Ti2As3S (P4mm)

Ti2As3S was derived from Zr2As3S (P4mm) by replacing Zr by Ti.

Our DFT code relaxed the cell in r2SCAN, with our DFT code's soft PAW datasets, plane waves to 500 eV, Gaussian smearing of 0.1 eV. A copy was also relaxed with PBEsol (our DFT code).

Computing times, on virtual CPUs of a shared AMD EPYC server
Method | k-points | One run
r2SCAN (our DFT code) | 9×9×5 | 42 s on 1 CPU
PBEsol (our DFT code) | 9×9×5 | 31 s on 1 CPU
mTASK (VASP) | 9×9×5 | not given
revTPSS (VASP) | 9×9×5 | not given
HSE06 (our DFT code) | 7×7×4 | 75 s on 2 CPUs
One run is the wall time to compute the 6-atom cell from scratch, at fixed geometry with those k-points, plus any analysis of its bands, orbitals and charges, which differs between methods.

The formation energy's elemental references include the S8 molecule. The plasma energy is the unscreened one, from the bands' slopes on the Fermi surface, which was sampled on a fine grid of its own, and not on the k-mesh. It is not the plasmon's energy, which is shifted by transitions between bands. Among metals that have been measured, Drude fits to optical data mostly come within 10% of such values for simple and noble metals. They are up to about 40% lower for transition metals and their compounds, and lower still for strongly correlated ones. The mean over directions is a root mean square, and can be far from the value in any one direction: here the values in the basal plane and along c differ by a factor of up to 4.6. The resistivity is only the part that phonons cause in a perfect, ordered crystal, by the Boltzmann equation with harmonic phonons and no thermal expansion. In tests, half of 74 compounds measured 1.1 to 2 times r2SCAN's value, or 1.2 to 2.1 times PBEsol's, in part from their defects. A quarter measured more, carbides often several times as much, and a few about a third less than was computed. The mean over directions is the inverse of the mean conductivity, and is near a polycrystal's value.

Method | Formation energy (eV/atom) | Volume per atom (Å³) | Resistivity from phonons at 300 K (mean over directions), in μΩ cm | Drude plasma energy (mean over directions), in eV
r2SCAN | −0.784 | 16.76 | 46.5 | 3.82
PBEsol | −0.770 | 16.27 | 45.3 | 3.83

It has no band gap in r2SCAN, and the states at the Fermi level are mainly Ti d. It has none in HSE06 either.

At 0 K, r2SCAN finds no imaginary vibration in a supercell of 192 atoms.

The crystal is tetragonal (P4mm). Its primitive cell in POSCAR format:
Ti2As3S
1.0
3.6408 0 0
0 3.6408 0
0 0 7.5847
S As Ti
1 3 2
Direct
0.5 0.5 0.1086
0 0 0.3465
0.5 0 0.7299
0 0.5 0.7299
0 0 0.9989
0.5 0.5 0.4579